Relaxed structures: GeSi7

The amount of P in GeSi7 was varied, by putting it in place of one Si atom (site 6 of 14) in cells of 32 and 16 atoms. In each cell the atoms and the lattice relaxed.

GeSi7 (Pm), relaxed in PBEsol (GPAW):
{"group": "Pm", "cell": {"a": 7.742, "b": 3.872, "c": 10.915, "beta": 90.0}, "sites": [["Ge", "1a", 0.4988, 0, 0.2512], ["Ge", "1b", 0.7511, 0.5, 0.999], ["Si", "1a", 0.001, 0, 0.7488], ["Si", "1a", 0.0012, 0, 0.251], ["Si", "1a", 0.2465, 0, 0.1228], ["Si", "1a", 0.2495, 0, 0.6245], ["Si", "1a", 0.4989, 0, 0.749], ["Si", "1a", 0.7504, 0, 0.6255], ["Si", "1a", 0.7534, 0, 0.1271], ["Si", "1b", 0.0005, 0.5, 0.3754], ["Si", "1b", 0.0035, 0.5, 0.8718], ["Si", "1b", 0.2489, 0.5, 0.5011], ["Si", "1b", 0.249, 0.5, 0.9988], ["Si", "1b", 0.4965, 0.5, 0.873], ["Si", "1b", 0.4995, 0.5, 0.3797], ["Si", "1b", 0.7511, 0.5, 0.5012]]}

P substituting for Si (site 6 of 14) in GeSi7 (Pm), 3.57% P, relaxed in PBEsol (GPAW):
32
Lattice="0 -7.7435 0 7.7183 -3.8718 0.001 0.0014 3.8718 10.8595" pbc="T T T"
Si 1.899 -7.745 1.325
Si 1.899 -3.87 1.325
Si 5.818 -7.745 1.399
Si 5.818 -3.87 1.399
Ge 3.833 -7.746 2.735
Si 0.025 -3.87 2.737
Ge 3.833 -3.869 2.735
Si 0.025 -0.002 2.737
Si 0.019 -5.808 4.089
Si 3.841 -5.808 4.135
Si 7.706 -5.808 4.074
Si 3.872 -1.936 4.121
Si 1.921 -1.936 5.418
P 1.924 -5.808 5.455
Si 5.786 -5.808 5.461
Si 5.809 -1.936 5.46
Si 5.792 -7.744 6.795
Si 1.928 -3.861 6.774
Si 5.792 -3.871 6.795
Si 1.928 -0.011 6.774
Si 0.007 -3.885 8.123
Si 3.854 -3.884 8.126
Si 0.007 0.013 8.123
Si 3.854 0.012 8.126
Si 0.046 -1.936 9.444
Si 3.836 -5.808 9.48
Si 3.818 -1.936 9.459
Si 0.027 1.936 9.468
Si 1.923 -1.936 10.844
Si 1.923 1.936 10.844
Ge 5.805 -5.808 10.851
Ge 5.794 -1.936 10.854

P substituting for Si (site 6 of 14) in GeSi7 (Pm), 7.14% P, relaxed in PBEsol (GPAW):
16
Lattice="0 -3.8749 0 -7.7501 0 -0.003 -0.0041 0 -10.7269" pbc="T T T"
Si -5.849 0 -9.419
Si -1.911 0 -9.328
Si -7.716 0 -8.006
Ge -3.919 0 -8.011
Si -7.749 -1.937 -6.672
Si -3.881 -1.937 -6.625
P -5.821 -1.937 -5.363
Si -1.932 -1.937 -5.325
Si -5.816 0 -4.089
Si -1.937 0 -4.011
Si -7.735 0 -2.731
Si -3.893 0 -2.726
Si -7.703 -1.937 -1.399
Si -3.92 -1.937 -1.382
Si -5.821 -1.937 -0.017
Ge -1.927 -1.937 -0.015
